Relaxed structures: GaB2N2P

Biaxial strain was applied to GaB2N2P in the (110) plane. Positive strain is tensile. Indices refer to the conventional cell of the ordered crystal (I-4m2). The atoms and the rest of the lattice relaxed, so that the only stress is the imposed one.

GaB2N2P (I-4m2), relaxed in SCAN (VASP):
{"group": "I-4m2", "cell": {"a": 2.985, "c": 12.915}, "sites": [["B", "4e", 0, 0, 0.3413], ["Ga", "2a", 0, 0, 0], ["N", "4f", 0, 0.5, 0.0936], ["P", "2d", 0, 0.5, 0.75]]}

GaB2N2P (I-4m2), -0.5% biaxial strain in the (110) plane, relaxed in r2SCAN (VASP):
{"group": "F222", "cell": {"a": 4.208, "b": 4.244, "c": 12.872}, "sites": [["B", "8g", 0, 0, 0.3415], ["Ga", "4a", 0, 0, 0], ["N", "8h", 0.25, 0.25, 0.5935], ["P", "4c", 0.25, 0.25, 0.25]]}

GaB2N2P (I-4m2), -0.5% biaxial strain in the (110) plane, relaxed in PBEsol (Quantum ESPRESSO):
{"group": "F222", "cell": {"a": 4.187, "b": 4.223, "c": 12.874}, "sites": [["B", "8g", 0, 0, 0.3423], ["Ga", "4a", 0, 0, 0], ["N", "8h", 0.25, 0.25, 0.5939], ["P", "4c", 0.25, 0.25, 0.25]]}

GaB2N2P (I-4m2), -0.5% biaxial strain in the (110) plane, relaxed in SCAN (VASP):
{"group": "F222", "cell": {"a": 4.2, "b": 4.236, "c": 12.85}, "sites": [["B", "8g", 0, 0, 0.3414], ["Ga", "4a", 0, 0, 0], ["N", "8h", 0.25, 0.25, 0.5936], ["P", "4c", 0.25, 0.25, 0.25]]}

GaB2N2P (I-4m2), -1% biaxial strain in the (110) plane, relaxed in r2SCAN (VASP):
{"group": "F222", "cell": {"a": 4.187, "b": 4.258, "c": 12.808}, "sites": [["B", "8g", 0, 0, 0.3416], ["Ga", "4a", 0, 0, 0], ["N", "8h", 0.25, 0.25, 0.5935], ["P", "4c", 0.25, 0.25, 0.25]]}

GaB2N2P (I-4m2), -1% biaxial strain in the (110) plane, relaxed in PBEsol (Quantum ESPRESSO):
{"group": "F222", "cell": {"a": 4.166, "b": 4.238, "c": 12.809}, "sites": [["B", "8g", 0, 0, 0.3424], ["Ga", "4a", 0, 0, 0], ["N", "8h", 0.25, 0.25, 0.5939], ["P", "4c", 0.25, 0.25, 0.25]]}

GaB2N2P (I-4m2), -1% biaxial strain in the (110) plane, relaxed in SCAN (VASP):
{"group": "F222", "cell": {"a": 4.179, "b": 4.25, "c": 12.786}, "sites": [["B", "8g", 0, 0, 0.3415], ["Ga", "4a", 0, 0, 0], ["N", "8h", 0.25, 0.25, 0.5935], ["P", "4c", 0.25, 0.25, 0.25]]}

GaB2N2P (I-4m2), -1.5% biaxial strain in the (110) plane, relaxed in r2SCAN (VASP):
{"group": "F222", "cell": {"a": 4.166, "b": 4.272, "c": 12.743}, "sites": [["B", "8g", 0, 0, 0.3417], ["Ga", "4a", 0, 0, 0], ["N", "8h", 0.25, 0.25, 0.5935], ["P", "4c", 0.25, 0.25, 0.25]]}

GaB2N2P (I-4m2), -1.5% biaxial strain in the (110) plane, relaxed in PBEsol (Quantum ESPRESSO):
{"group": "F222", "cell": {"a": 4.145, "b": 4.254, "c": 12.745}, "sites": [["B", "8g", 0, 0, 0.3425], ["Ga", "4a", 0, 0, 0], ["N", "8h", 0.25, 0.25, 0.5939], ["P", "4c", 0.25, 0.25, 0.25]]}

GaB2N2P (I-4m2), -1.5% biaxial strain in the (110) plane, relaxed in SCAN (VASP):
{"group": "F222", "cell": {"a": 4.158, "b": 4.266, "c": 12.721}, "sites": [["B", "8g", 0, 0, 0.3416], ["Ga", "4a", 0, 0, 0], ["N", "8h", 0.25, 0.25, 0.5935], ["P", "4c", 0.25, 0.25, 0.25]]}

GaB2N2P (I-4m2), -1.5% biaxial strain in the (110) plane, other dimensions held, relaxed in r2SCAN (VASP):
{"group": "F222", "cell": {"a": 4.166, "b": 4.229, "c": 12.743}, "sites": [["B", "8g", 0, 0, 0.3418], ["Ga", "4a", 0, 0, 0], ["N", "8h", 0.25, 0.25, 0.5936], ["P", "4c", 0.25, 0.25, 0.25]]}

GaB2N2P (I-4m2), -1.5% biaxial strain in the (110) plane, other dimensions held, relaxed in PBEsol (Quantum ESPRESSO):
{"group": "F222", "cell": {"a": 4.145, "b": 4.208, "c": 12.745}, "sites": [["B", "8g", 0, 0, 0.3425], ["Ga", "4a", 0, 0, 0], ["N", "8h", 0.25, 0.25, 0.5941], ["P", "4c", 0.25, 0.25, 0.25]]}

GaB2N2P (I-4m2), -1.5% biaxial strain in the (110) plane, other dimensions held, relaxed in SCAN (VASP):
{"group": "F222", "cell": {"a": 4.158, "b": 4.221, "c": 12.721}, "sites": [["B", "8g", 0, 0, 0.3417], ["Ga", "4a", 0, 0, 0], ["N", "8h", 0.25, 0.25, 0.5937], ["P", "4c", 0.25, 0.25, 0.25]]}
